Relaxed structures: In4P3As

In In4P3As, every In atom was replaced by Al or Ga. Each began in the structure of In4P3As, and the atoms and the lattice relaxed within its symmetry.

In4P3As (Cm), relaxed in r2SCAN+D3(BJ) (our DFT code):
{"group": "Cm", "cell": {"a": 13.905, "b": 4.193, "c": 7.261, "beta": 100.03}, "sites": [["As", "2a", 0.1868, 0, 0.0617], ["In", "2a", 0.0013, 0.5, 0.5001], ["In", "2a", 0.251, 0, 0.7441], ["In", "2a", 0.2525, 0.5, 0.2572], ["In", "2a", 0.4953, 0.5, 0.9988], ["P", "2a", 0.1876, 0.5, 0.5631], ["P", "2a", 0.4369, 0, 0.8099], ["P", "2a", 0.4386, 0.5, 0.3152]]}

In4P3As (Cm), relaxed in RPBE (SIESTA):
{"group": "Cm", "cell": {"a": 14.315, "b": 4.316, "c": 7.476, "beta": 100.04}, "sites": [["As", "2a", 0.1869, 0, 0.0618], ["In", "2a", 0.0014, 0.5, 0.5001], ["In", "2a", 0.2511, 0, 0.7434], ["In", "2a", 0.2526, 0.5, 0.258], ["In", "2a", 0.4949, 0.5, 0.9987], ["P", "2a", 0.1877, 0.5, 0.563], ["P", "2a", 0.4368, 0, 0.8096], ["P", "2a", 0.4386, 0.5, 0.3155]]}

Al4P3As (Cm), relaxed in r2SCAN+D3(BJ) (our DFT code):
{"group": "Cm", "cell": {"a": 12.907, "b": 3.893, "c": 6.741, "beta": 100.03}, "sites": [["Al", "2a", 0.0047, 0, 0.0014], ["Al", "2a", 0.2474, 0, 0.7424], ["Al", "2a", 0.249, 0.5, 0.2563], ["Al", "2a", 0.4989, 0, 0.4999], ["As", "2a", 0.313, 0.5, 0.9381], ["P", "2a", 0.0614, 0, 0.6848], ["P", "2a", 0.0632, 0.5, 0.1901], ["P", "2a", 0.3124, 0, 0.437]]}

Al4P3As (Cm), relaxed in RPBE (SIESTA):
{"group": "Cm", "cell": {"a": 13.154, "b": 3.967, "c": 6.869, "beta": 100.03}, "sites": [["Al", "2a", 0.0013, 0.5, 0.5001], ["Al", "2a", 0.2512, 0, 0.7423], ["Al", "2a", 0.2531, 0.5, 0.2592], ["Al", "2a", 0.4944, 0.5, 0.9984], ["As", "2a", 0.187, 0, 0.0619], ["P", "2a", 0.1876, 0.5, 0.563], ["P", "2a", 0.4366, 0, 0.8094], ["P", "2a", 0.4387, 0.5, 0.3157]]}

Ga4P3As (Cm), relaxed in PBEsol (our DFT code):
{"group": "Cm", "cell": {"a": 12.88, "b": 3.884, "c": 6.726, "beta": 100.03}, "sites": [["As", "2a", 0.1871, 0, 0.062], ["Ga", "2a", 0.0014, 0.5, 0.5], ["Ga", "2a", 0.2511, 0, 0.743], ["Ga", "2a", 0.2527, 0.5, 0.2584], ["Ga", "2a", 0.4948, 0.5, 0.9986], ["P", "2a", 0.1877, 0.5, 0.5629], ["P", "2a", 0.4367, 0, 0.8096], ["P", "2a", 0.4385, 0.5, 0.3154]]}

Ga4P3As (Cm), relaxed in r2SCAN+D3(BJ) (our DFT code):
{"group": "Cm", "cell": {"a": 12.848, "b": 3.875, "c": 6.71, "beta": 100.03}, "sites": [["As", "2a", 0.3129, 0.5, 0.9379], ["Ga", "2a", 0.005, 0, 0.0014], ["Ga", "2a", 0.2473, 0, 0.7419], ["Ga", "2a", 0.2489, 0.5, 0.2567], ["Ga", "2a", 0.4986, 0, 0.4999], ["P", "2a", 0.0615, 0, 0.6848], ["P", "2a", 0.0633, 0.5, 0.1903], ["P", "2a", 0.3123, 0, 0.4371]]}
